Orthorhombic Ru3PtCu2Al2 from first principles

Ru3PtCu2Al2 was modelled from Pt2CuAl (P4/mmm) by replacing 75% of the Pt by Ru in an ordered pattern.

The geometry is from r2SCAN (VASP, 500 eV cutoff) under symmetry constraints. Values from PBEsol (VASP), the machine-learned potential MACE-MPA-0 and BEEF-vdW (VASP) follow a separate relaxation.

Computing times, on virtual CPUs of a shared Intel Xeon server
Method | k-points | One run
r2SCAN (VASP) | 9×9×9 | 4 min on 12 CPUs
PBEsol (VASP) | 9×9×9 | 5.4 min on 1 CPU
BEEF-vdW (VASP) | 9×9×9 | 3.8 min on 4 CPUs
MACE-MPA-0 | n/a | under 1 s on 1 CPU
One run is the wall time to compute the 8-atom cell from scratch, at fixed geometry with those k-points, plus any analysis of its bands, orbitals and charges, which differs between methods.

The cell's proportions changed by 25% as it relaxed. BEEF-vdW is a GGA with nonlocal correlation for dispersion forces, fitted with surface chemistry in mind. The density of states is a broadened average over interpolated bands, and can be 20% or more from the value at the Fermi level itself.

The crystal is orthorhombic (Fmmm). Its primitive cell in POSCAR format:
Ru3PtCu2Al2
1.0
4.1926 0 2.9762
0 4.1996 2.9762
-4.1926 0 2.9762
Al Cu Ru Pt
2 2 3 1
Direct
0 0.5 0.5
0.5 0.5 0
0 0 0
0.5 0 0.5
0 0.5 0
0.5 0.5 0.5
0 0 0.5
0.5 0 0

Property | Method and value
Formation energy (eV/atom) | r2SCAN gives −0.292, PBEsol gives −0.239, MACE-MPA-0 gives −0.282, BEEF-vdW gives −0.255
Volume per atom (Å³) | r2SCAN gives 13.10, PBEsol gives 12.96, MACE-MPA-0 gives 13.34, BEEF-vdW gives 13.58
Bulk modulus (GPa) | MACE-MPA-0 gives 212
Density of states within 0.4 eV of E_F (states/eV per atom) | r2SCAN gives 0.80, PBEsol gives 0.85, BEEF-vdW gives 0.91

It has no band gap in r2SCAN, and the states at the Fermi level are mainly Ru d.

At 0 K, MACE-MPA-0 finds a vibration that is very soft or unstable.